Relaxed structures: YRu2Si2

Films of YRu2Si2 with (100) faces were cut to different thicknesses. Each has the bulk's composition, and bare surfaces. The in-plane lattice was held at the bulk's, and all atoms relaxed.

The (100) surface of YRu2Si2 (I4/mmm), 4.1 Å film, relaxed in PBEsol:
10
Lattice="9.5062 0 0 0 4.1364 0 0 0 15.0682" pbc="T T F"
Si 1.296 2.068 6.429
Si 8.21 2.068 6.429
Ru 2.392 0 6.553
Ru 7.114 0 6.553
Y 4.753 2.068 6.819
Y 0 0 8.25
Ru 2.361 2.068 8.515
Ru 7.145 2.068 8.515
Si 3.457 0 8.639
Si 6.049 0 8.639

The (100) surface of YRu2Si2 (I4/mmm), 6.2 Å film, relaxed in PBEsol:
15
Lattice="9.5062 0 0 0 4.1364 0 0 0 17.1364" pbc="T T F"
Ru 2.4 0 6.549
Ru 7.106 0 6.549
Si 1.26 2.068 6.487
Si 8.246 2.068 6.487
Y 4.753 2.068 6.627
Y 0 0 8.568
Si 3.525 0 8.568
Si 5.981 0 8.568
Ru 2.376 2.068 8.568
Ru 7.131 2.068 8.568
Y 4.753 2.068 10.509
Ru 2.4 0 10.587
Ru 7.106 0 10.587
Si 1.26 2.068 10.649
Si 8.246 2.068 10.649

The (100) surface of YRu2Si2 (I4/mmm), 8.3 Å film, relaxed in PBEsol:
20
Lattice="9.5062 0 0 0 4.1364 0 0 0 19.2046" pbc="T T F"
Si 1.292 2.068 6.486
Si 8.215 2.068 6.486
Ru 2.44 0 6.553
Ru 7.066 0 6.553
Y 4.753 2.068 6.633
Y 0 0 8.467
Si 3.529 0 8.611
Si 5.977 0 8.611
Ru 2.399 2.068 8.575
Ru 7.108 2.068 8.575
Ru 2.355 0 10.629
Ru 7.152 0 10.629
Si 1.224 2.068 10.593
Si 8.282 2.068 10.593
Y 4.753 2.068 10.738
Y 0 0 12.571
Si 3.461 0 12.719
Si 6.045 0 12.719
Ru 2.313 2.068 12.651
Ru 7.193 2.068 12.651
